Computed properties of AuMnS2 (C2/c)

This crystal was modelled from AuCoS2 (C2/c) by replacing Co by Mn.

We optimised the atoms and lattice with plane-wave PBEsol in VASP, keeping the symmetry. For comparison we relaxed it with the machine-learned potential MACE-MPA-0.

Computing times, on virtual CPUs of a shared Intel Xeon server
Method | k-points | One run
PBEsol (VASP) | 12×7×12 | not given
MACE-MPA-0 | n/a | under 1 s on 1 CPU
PBEsol+DMFT (w2dynamics) | 10×6×10 | 13 min on 8 CPUs
One run is the wall time to compute the 8-atom cell from scratch, at fixed geometry with those k-points, plus any analysis of its bands, orbitals and charges, which differs between methods. DMFT's k-points and times are for primitive cells, which can have fewer atoms, and one run covers its bands and all the iterations of its loop.

The formation energy's elemental references include antiferromagnetic fcc Mn and the S8 molecule. The density of states is a broadened average over interpolated bands, and can be 20% or more from the value at the Fermi level itself. The spins were started parallel, and another order may lie lower.

{"space_group": "C2/c (No. 15)", "abc_angstrom": [14.546, 3.257, 5.72], "angles": [90, 105.06, 90], "sites": [["S", "8f", 0.3417, 0.2641, 0.3906], ["Mn", "4c", 0.25, 0.25, 0], ["Au", "4a", 0, 0, 0]]}

At 0 K, MACE-MPA-0 finds no imaginary vibration in a supercell of 32 atoms.

Property | PBEsol | MACE-MPA-0
Formation energy (eV/atom) | −0.400 | −0.381
Spin moment per atom (μB) | 0.53 | n/a
Volume per atom (Å³) | 16.35 | 19.22
Bulk modulus (GPa) | n/a | 29
Density of states at E_F (states/eV per atom) | 0.43 | n/a

It has no band gap in PBEsol, and the states at the Fermi level are mainly Mn d. Dynamical mean-field theory (PBEsol+DMFT in w2dynamics; U = 6 eV and J = 0.76 eV on Mn d; a static U of 3 eV on S p) describes the paramagnet at 600 K. Such results depend on U and J, and some true Mott insulators stay metals. The paramagnet is a metal whose carriers scatter strongly off the large moments of Mn, so no mass enhancement is given. It has unscreened d moments of up to 2.4 μB.